Relaxed structures: BiInTa2Se8

Hydrostatic pressure was applied to BiInTa2Se8. The atoms and the lattice relaxed at each pressure.

BiInTa2Se8 (P2), at 0.5 GPa, relaxed in PBE+D3(BJ) (VASP):
{"group": "P2", "cell": {"a": 5.806, "b": 7.839, "c": 6.436, "beta": 90.91}, "sites": [["Bi", "1b", 0, 0.2588, 0.5], ["In", "1a", 0, 0.4908, 0], ["Se", "2e", 0.2656, 0.7652, 0.1812], ["Se", "2e", 0.2695, 0.5296, 0.6653], ["Se", "2e", 0.2702, 0.9794, 0.68], ["Se", "2e", 0.2745, 0.2235, 0.1384], ["Ta", "1a", 0, 0.9901, 0], ["Ta", "1b", 0, 0.7649, 0.5]]}

BiInTa2Se8 (P2), at 1 GPa, relaxed in PBE+D3(BJ) (VASP):
{"group": "P2", "cell": {"a": 5.765, "b": 7.818, "c": 6.418, "beta": 90.95}, "sites": [["Bi", "1b", 0, 0.2586, 0.5], ["In", "1a", 0, 0.4914, 0], ["Se", "2e", 0.2678, 0.765, 0.1809], ["Se", "2e", 0.272, 0.5294, 0.6653], ["Se", "2e", 0.2721, 0.9795, 0.6798], ["Se", "2e", 0.2764, 0.2239, 0.1386], ["Ta", "1a", 0, 0.99, 0], ["Ta", "1b", 0, 0.7644, 0.5]]}

BiInTa2Se8 (P2), at 1.5 GPa, relaxed in PBE+D3(BJ) (VASP):
{"group": "P2", "cell": {"a": 5.729, "b": 7.799, "c": 6.4, "beta": 90.98}, "sites": [["Bi", "1b", 0, 0.2584, 0.5], ["In", "1a", 0, 0.4917, 0], ["Se", "2e", 0.2697, 0.7647, 0.1807], ["Se", "2e", 0.2739, 0.9797, 0.6797], ["Se", "2e", 0.2743, 0.5292, 0.6653], ["Se", "2e", 0.2782, 0.2243, 0.1388], ["Ta", "1a", 0, 0.9899, 0], ["Ta", "1b", 0, 0.764, 0.5]]}

BiInTa2Se8 (P2), at 2 GPa, relaxed in PBE+D3(BJ) (VASP):
{"group": "P2", "cell": {"a": 5.698, "b": 7.781, "c": 6.383, "beta": 91.01}, "sites": [["Bi", "1b", 0, 0.2583, 0.5], ["In", "1a", 0, 0.4921, 0], ["Se", "2e", 0.2714, 0.7645, 0.1804], ["Se", "2e", 0.2755, 0.9799, 0.6795], ["Se", "2e", 0.2764, 0.529, 0.6652], ["Se", "2e", 0.2798, 0.2246, 0.1389], ["Ta", "1a", 0, 0.9899, 0], ["Ta", "1b", 0, 0.7636, 0.5]]}
